Relaxed structures: In2Al2As3Sb

In In2Al2As3Sb, one Sb atom in 4 was replaced by S or Te. All runs used one cell of 32 atoms, in which the atoms and the lattice relaxed.

In2Al2As3Sb (P3m1), relaxed in r2SCAN (our DFT code):
{"group": "P3m1", "cell": {"a": 4.244, "c": 13.966}, "sites": [["Al", "1a", 0, 0, 0.7322], ["Al", "1c", "2/3", "1/3", 0.5022], ["As", "1a", 0, 0, 0.0701], ["As", "1a", 0, 0, 0.5548], ["As", "1c", "2/3", "1/3", 0.3261], ["In", "1a", 0, 0, 0.2591], ["In", "1c", "2/3", "1/3", 0.0034], ["Sb", "1c", "2/3", "1/3", 0.801]]}

In2Al2As3Sb (P3m1), relaxed in PBEsol (our DFT code):
{"group": "P3m1", "cell": {"a": 4.233, "c": 13.907}, "sites": [["Al", "1b", "1/3", "2/3", 0.5027], ["Al", "1c", "2/3", "1/3", 0.7324], ["As", "1b", "1/3", "2/3", 0.3257], ["As", "1c", "2/3", "1/3", 0.0699], ["As", "1c", "2/3", "1/3", 0.5545], ["In", "1b", "1/3", "2/3", 0.0034], ["In", "1c", "2/3", "1/3", 0.259], ["Sb", "1b", "1/3", "2/3", 0.8013]]}

In2Al2As3Sb (P3m1), relaxed in N12 (VASP):
{"group": "P3m1", "cell": {"a": 4.216, "c": 13.85}, "sites": [["Al", "1b", "1/3", "2/3", 0.5029], ["Al", "1c", "2/3", "1/3", 0.7318], ["As", "1b", "1/3", "2/3", 0.3266], ["As", "1c", "2/3", "1/3", 0.0701], ["As", "1c", "2/3", "1/3", 0.5546], ["In", "1b", "1/3", "2/3", 0.0033], ["In", "1c", "2/3", "1/3", 0.2596], ["Sb", "1b", "1/3", "2/3", 0.8001]]}

In2Al2As3Sb (P3m1), relaxed in HSE06 (our DFT code):
{"group": "P3m1", "cell": {"a": 4.244, "c": 13.958}, "sites": [["Al", "1a", 0, 0, 0.2676], ["Al", "1c", "2/3", "1/3", 0.4976], ["As", "1a", 0, 0, 0.4451], ["As", "1a", 0, 0, 0.9301], ["As", "1c", "2/3", "1/3", 0.6742], ["In", "1a", 0, 0, 0.7409], ["In", "1c", "2/3", "1/3", 0.9966], ["Sb", "1c", "2/3", "1/3", 0.199]]}

S substituting for Sb in In2Al2As3Sb (P3m1), 1 in 4, relaxed in r2SCAN (our DFT code):
{"group": "P3m1", "cell": {"a": 8.431, "c": 13.981}, "sites": [["Al", "1a", 0, 0, 0.4992], ["Al", "1c", "2/3", "1/3", 0.2679], ["Al", "3d", 0.1594, 0.3187, 0.2678], ["Al", "3d", 0.5002, 0.0003, 0.4958], ["As", "1a", 0, 0, 0.6746], ["As", "1c", "2/3", "1/3", 0.4439], ["As", "1c", "2/3", "1/3", 0.9274], ["As", "3d", 0.0004, 0.5002, 0.6713], ["As", "3d", 0.1656, 0.3312, 0.4437], ["As", "3d", 0.1666, 0.3333, 0.9308], ["In", "1a", 0, 0, 0.0004], ["In", "1c", "2/3", "1/3", 0.7383], ["In", "3d", 0.1672, 0.3344, 0.741], ["In", "3d", 0.5006, 0.0012, 0.9962], ["S", "1a", 0, 0, 0.2166], ["Sb", "3d", 0.0003, 0.5002, 0.1985]]}

S substituting for Sb in In2Al2As3Sb (P3m1), 1 in 4, relaxed in PBEsol (our DFT code):
{"group": "P3m1", "cell": {"a": 8.417, "c": 13.884}, "sites": [["Al", "1a", 0, 0, 0.4991], ["Al", "1c", "2/3", "1/3", 0.2685], ["Al", "3d", 0.0003, 0.5001, 0.4947], ["Al", "3d", 0.1588, 0.3176, 0.2666], ["As", "1a", 0, 0, 0.6755], ["As", "1c", "2/3", "1/3", 0.4453], ["As", "1c", "2/3", "1/3", 0.9267], ["As", "3d", 0.0016, 0.5008, 0.6718], ["As", "3d", 0.1652, 0.3304, 0.4436], ["As", "3d", 0.1668, 0.3336, 0.9324], ["In", "1a", 0, 0, 0.0007], ["In", "1c", "2/3", "1/3", 0.7369], ["In", "3d", 0.167, 0.3339, 0.7418], ["In", "3d", 0.5013, 0.0027, 0.9968], ["S", "1a", 0, 0, 0.2114], ["Sb", "3d", 0.0002, 0.5001, 0.1989]]}

S substituting for Sb in In2Al2As3Sb (P3m1), 1 in 4, relaxed in N12 (VASP):
{"group": "P3m1", "cell": {"a": 8.378, "c": 13.864}, "sites": [["Al", "1a", 0, 0, 0.4982], ["Al", "1c", "2/3", "1/3", 0.2685], ["Al", "3d", 0.1583, 0.3166, 0.2685], ["Al", "3d", 0.5002, 0.0004, 0.4951], ["As", "1a", 0, 0, 0.6739], ["As", "1c", "2/3", "1/3", 0.4444], ["As", "1c", "2/3", "1/3", 0.9264], ["As", "3d", 0.0011, 0.5005, 0.6707], ["As", "3d", 0.1656, 0.3312, 0.4443], ["As", "3d", 0.1676, 0.3353, 0.9311], ["In", "1a", 0, 0, 0.9964], ["In", "1c", "2/3", "1/3", 0.7363], ["In", "3d", 0.1671, 0.3341, 0.7406], ["In", "3d", 0.5014, 0.0027, 0.9971], ["S", "1a", 0, 0, 0.2174], ["Sb", "3d", 0.0006, 0.5003, 0.2001]]}

S substituting for Sb in In2Al2As3Sb (P3m1), 1 in 4, relaxed in HSE06 (our DFT code):
{"group": "P3m1", "cell": {"a": 8.426, "c": 14.0}, "sites": [["Al", "1a", 0, 0, 0.4999], ["Al", "1c", "2/3", "1/3", 0.2672], ["Al", "3d", 0.1592, 0.3185, 0.268], ["Al", "3d", 0.5002, 0.0005, 0.4956], ["As", "1a", 0, 0, 0.6754], ["As", "1c", "2/3", "1/3", 0.4433], ["As", "1c", "2/3", "1/3", 0.9279], ["As", "3d", 0.0001, 0.5001, 0.6715], ["As", "3d", 0.1656, 0.3313, 0.4438], ["As", "3d", 0.1669, 0.3338, 0.9304], ["In", "1a", 0, 0, 0], ["In", "1c", "2/3", "1/3", 0.7388], ["In", "3d", 0.1677, 0.3354, 0.7411], ["In", "3d", 0.5003, 0.0007, 0.9961], ["S", "1a", 0, 0, 0.217], ["Sb", "3d", 0.0005, 0.5003, 0.1983]]}

Te substituting for Sb in In2Al2As3Sb (P3m1), 1 in 4, relaxed in r2SCAN (our DFT code):
{"group": "P3m1", "cell": {"a": 8.525, "c": 13.979}, "sites": [["Al", "1a", 0, 0, 0.498], ["Al", "1c", "2/3", "1/3", 0.2719], ["Al", "3d", 0.0001, 0.5, 0.4976], ["Al", "3d", 0.1717, 0.3434, 0.2718], ["As", "1a", 0, 0, 0.6745], ["As", "1c", "2/3", "1/3", 0.4475], ["As", "1c", "2/3", "1/3", 0.9283], ["As", "3d", 0.0004, 0.5002, 0.6735], ["As", "3d", 0.1665, 0.3331, 0.4469], ["As", "3d", 0.169, 0.338, 0.9298], ["In", "1a", 0, 0, 0.9838], ["In", "1c", "2/3", "1/3", 0.7381], ["In", "3d", 0.1671, 0.3342, 0.7392], ["In", "3d", 0.5013, 0.0026, 0.9957], ["Sb", "3d", 0.5014, 0.0029, 0.1992], ["Te", "1a", 0, 0, 0.2007]]}

Te substituting for Sb in In2Al2As3Sb (P3m1), 1 in 4, relaxed in PBEsol (our DFT code):
{"group": "P3m1", "cell": {"a": 8.503, "c": 13.905}, "sites": [["Al", "1a", 0, 0, 0.4975], ["Al", "1c", "2/3", "1/3", 0.2723], ["Al", "3d", 0.0004, 0.5002, 0.497], ["Al", "3d", 0.1717, 0.3434, 0.2714], ["As", "1a", 0, 0, 0.6749], ["As", "1c", "2/3", "1/3", 0.4486], ["As", "1c", "2/3", "1/3", 0.9279], ["As", "3d", 0.0008, 0.5004, 0.6738], ["As", "3d", 0.1664, 0.3329, 0.4473], ["As", "3d", 0.169, 0.3381, 0.9303], ["In", "1a", 0, 0, 0.9844], ["In", "1c", "2/3", "1/3", 0.7375], ["In", "3d", 0.167, 0.3339, 0.7395], ["In", "3d", 0.5015, 0.003, 0.9956], ["Sb", "3d", 0.5018, 0.0035, 0.1988], ["Te", "1a", 0, 0, 0.2]]}

Te substituting for Sb in In2Al2As3Sb (P3m1), 1 in 4, relaxed in N12 (VASP):
{"group": "P3m1", "cell": {"a": 8.465, "c": 13.869}, "sites": [["Al", "1a", 0, 0, 0.4971], ["Al", "1c", "2/3", "1/3", 0.2735], ["Al", "3d", 0.0003, 0.5001, 0.4968], ["Al", "3d", 0.1714, 0.3428, 0.2727], ["As", "1a", 0, 0, 0.6734], ["As", "1c", "2/3", "1/3", 0.4488], ["As", "1c", "2/3", "1/3", 0.9273], ["As", "3d", 0.0007, 0.5003, 0.6725], ["As", "3d", 0.1665, 0.333, 0.4478], ["As", "3d", 0.1691, 0.3382, 0.9296], ["In", "1a", 0, 0, 0.9838], ["In", "1c", "2/3", "1/3", 0.7364], ["In", "3d", 0.167, 0.3339, 0.7384], ["In", "3d", 0.5015, 0.0031, 0.9957], ["Sb", "3d", 0.5017, 0.0034, 0.2003], ["Te", "1a", 0, 0, 0.2023]]}

Te substituting for Sb in In2Al2As3Sb (P3m1), 1 in 4, relaxed in HSE06 (our DFT code):
{"group": "P3m1", "cell": {"a": 8.515, "c": 13.979}, "sites": [["Al", "1a", 0, 0, 0.4977], ["Al", "1c", "2/3", "1/3", 0.272], ["Al", "3d", 0.1718, 0.3437, 0.2719], ["Al", "3d", 0.5003, 0.0005, 0.4969], ["As", "1a", 0, 0, 0.6743], ["As", "1c", "2/3", "1/3", 0.4476], ["As", "1c", "2/3", "1/3", 0.9283], ["As", "3d", 0.0001, 0.5001, 0.6732], ["As", "3d", 0.1666, 0.3331, 0.4469], ["As", "3d", 0.1689, 0.3379, 0.93], ["In", "1a", 0, 0, 0.9846], ["In", "1c", "2/3", "1/3", 0.738], ["In", "3d", 0.1671, 0.3341, 0.739], ["In", "3d", 0.5014, 0.0027, 0.9962], ["Sb", "3d", 0.5016, 0.0031, 0.1994], ["Te", "1a", 0, 0, 0.201]]}
